Crystal record: ZrTa2NbN4 (P-6m2)

The starting structure is that of NbN (P6_3/mmc), with 1/2 of the Nb replaced by Ta and 1/4 of the Nb replaced by Zr in one ordered arrangement.

The DFT code relaxed the cell in PBEsol, with the DFT code's soft PAW datasets, plane waves to 420 eV, Gaussian smearing of 0.1 eV. A copy was also relaxed with the machine-learned potential PET-OMat-S.

Computing times, on virtual CPUs of a shared Intel Xeon (Granite Rapids) server
Method | k-points | One run
PBEsol | 14×14×3 | 41 s on 1 CPU
r2SCAN | 14×14×3 | 26 s on 1 CPU
PET-OMat-S | n/a | under 1 s on 1 CPU
One run is the wall time to compute the 8-atom cell from scratch, at fixed geometry with those k-points, plus any analysis of its bands, orbitals and charges, which differs between methods.

The resistivity is only the part that phonons cause in a perfect, ordered crystal, by the Boltzmann equation with harmonic phonons and no thermal expansion. In tests, half of 39 compounds measured 1.2 to 2 times PBEsol's, in part from their defects. A third measured more, carbides often several times as much, and a few somewhat less. Spin-orbit coupling is left out, and can matter with Ta: in tests with Ta, W, Re, Ir and Pt, leaving it out put the resistivity 4 to 36% low. The mean over directions is the inverse of the mean conductivity, and is near a polycrystal's value.

The crystal is hexagonal (P-6m2). Its primitive cell in extended XYZ format, in Å:
8
Lattice="2.9921 0 0 -1.4961 2.5913 0 0 0 11.0577" pbc="T T T"
N 1.496 0.864 1.462
N 1.496 0.864 9.596
N 1.496 0.864 6.911
N 1.496 0.864 4.147
Zr 0 0 0
Nb 0 0 5.529
Ta 0 1.728 2.77
Ta 0 1.728 8.287

Method | Formation energy (eV/atom) | Volume per atom (Å³) | Resistivity from phonons at 300 K (mean over directions), in μΩ cm | Bulk modulus (GPa)
PBEsol | −1.428 | 10.72 | 24.9 | 330
PET-OMat-S | −1.265 | 11.07 | n/a | 315

It has no band gap in PBEsol, and the states at the Fermi level are mainly Zr d and Ta d.

At 0 K, PBEsol finds no imaginary vibration in a supercell of 144 atoms.